Relaxed structures: Nb3Ge

In Nb3Ge, every Ge atom was replaced by Si, Ga or Sn. Each began in the structure of Nb3Ge, and the atoms and the lattice relaxed within its symmetry.

Nb3Ge (Pm-3m), unstable to distortion according to a learned potential, relaxed in r2SCAN (VASP):
{"group": "Pm-3m", "cell": {"a": 4.087}, "sites": [["Ge", "1a", 0, 0, 0], ["Nb", "3c", 0, 0.5, 0.5]]}

Nb3Ge (Pm-3m), unstable to distortion according to a learned potential, relaxed in PBE (Quantum ESPRESSO):
{"group": "Pm-3m", "cell": {"a": 4.1}, "sites": [["Ge", "1a", 0, 0, 0], ["Nb", "3c", 0, 0.5, 0.5]]}

Nb3Ge (Pm-3m), unstable to distortion according to a learned potential, relaxed in SCAN (VASP):
{"group": "Pm-3m", "cell": {"a": 4.096}, "sites": [["Ge", "1a", 0, 0, 0], ["Nb", "3c", 0, 0.5, 0.5]]}

Nb3Si (Pm-3m), unstable to distortion according to a learned potential, relaxed in r2SCAN (VASP):
{"group": "Pm-3m", "cell": {"a": 4.058}, "sites": [["Nb", "3c", 0, 0.5, 0.5], ["Si", "1a", 0, 0, 0]]}

Nb3Ga (Pm-3m), unstable to distortion according to a learned potential, relaxed in r2SCAN (VASP):
{"group": "Pm-3m", "cell": {"a": 4.093}, "sites": [["Ga", "1a", 0, 0, 0], ["Nb", "3c", 0, 0.5, 0.5]]}

Nb3Ga (Pm-3m), unstable to distortion according to a learned potential, relaxed in PBE (Quantum ESPRESSO):
{"group": "Pm-3m", "cell": {"a": 4.107}, "sites": [["Ga", "1a", 0, 0, 0], ["Nb", "3c", 0, 0.5, 0.5]]}

Nb3Sn (Pm-3m), unstable to distortion according to a learned potential, relaxed in r2SCAN (VASP):
{"group": "Pm-3m", "cell": {"a": 4.213}, "sites": [["Nb", "3c", 0, 0.5, 0.5], ["Sn", "1a", 0, 0, 0]]}

Nb3Sn (Pm-3m), unstable to distortion according to a learned potential, relaxed in SCAN (VASP):
{"group": "Pm-3m", "cell": {"a": 4.221}, "sites": [["Nb", "3c", 0, 0.5, 0.5], ["Sn", "1a", 0, 0, 0]]}

Nb3Si (Pm-3m), held on the lattice of Nb3Ge, relaxed in r2SCAN (VASP):
{"group": "Pm-3m", "cell": {"a": 4.087}, "sites": [["Nb", "3c", 0, 0.5, 0.5], ["Si", "1a", 0, 0, 0]]}

Nb3Si (Pm-3m), held on the lattice of Nb3Ge, relaxed in PBE (Quantum ESPRESSO):
{"group": "Pm-3m", "cell": {"a": 4.1}, "sites": [["Nb", "3c", 0, 0.5, 0.5], ["Si", "1a", 0, 0, 0]]}
